V6Cr3MoAl2 (I4mm)

This crystal was built from V3W2Al (P4/mmm) by replacing W by Ta, then replacing Ta by Cr, then replacing 25% of the Cr by Mo in an ordered pattern.

Method
Our DFT code relaxed the cell in r2SCAN, with our DFT code's soft PAW datasets, plane waves to 500 eV, Gaussian smearing of 0.1 eV. A copy was also relaxed with the hybrid HSE06 (our DFT code) and PBEsol (our DFT code).

Computing times, on virtual CPUs of a shared AMD EPYC server
Method | k-points | One run
r2SCAN (our DFT code) | 7×7×7 | 96 s on 1 CPU
r2SCAN (VASP) | 7×7×7 | not given
PBEsol (our DFT code) | 7×7×7 | 55 s on 1 CPU
r2SCAN-L (VASP) | 7×7×7 | not given
r2SCAN (our DFT code, second run) | 7×7×7 | 67 s on 1 CPU
HSE06 (our DFT code) | 7×7×7 | 1.8 min on 8 CPUs
One run is the wall time to compute the 12-atom cell from scratch, at fixed geometry with those k-points, plus any analysis of its bands, orbitals and charges, which differs between methods.

The properties listed below are for a state with no moment on Cr. HSE06 tends to make a metal's bands too wide and its moments too large, so a GGA is often nearer to measurement. The density of states is a broadened average over interpolated bands, and can be 20% or more from the value at the Fermi level itself.

Structure
data_V6Cr3MoAl2
_symmetry_space_group_name_H-M 'I4mm'
_symmetry_Int_Tables_number 107
_cell_length_a 4.256
_cell_length_b 4.256
_cell_length_c 17.556
_cell_angle_alpha 90
_cell_angle_beta 90
_cell_angle_gamma 90
loop_
_atom_site_label
_atom_site_fract_x
_atom_site_fract_y
_atom_site_fract_z
Al1 0 0 0.2516
Al2 0 0 0.751
V1 0 0.5 0.4982
V2 0 0.5 0.1598
V3 0 0.5 0.3427
Mo1 0 0 0.083
Cr1 0 0 0.5853
Cr2 0 0 0.4143
Cr3 0 0 0.9134

Stability
At 0 K, PBEsol finds no imaginary vibration at the zone centre. Its r2SCAN energy of mixing from V3Cr2Al and V3Mo2Al in the P4/mmm structure is +14 meV/atom.

Properties
Property | r2SCAN | HSE06 | PBEsol
Formation energy (eV/atom) | −0.078 | 0.079 | −0.114
Volume per atom (Å³) | 13.25 | 13.07 | 13.02
Bulk modulus (GPa) | n/a | n/a | 197
Density of states within 0.4 eV of E_F (states/eV per atom) | 0.81 | 0.49 | 0.89
Shear modulus (GPa) | n/a | n/a | 72

It has no band gap in r2SCAN, and the states at the Fermi level are mainly V d and Cr d. It has none in HSE06 either. The machine-learned potential SevenNet-l3i5 disagrees on the shear modulus, giving 52 GPa.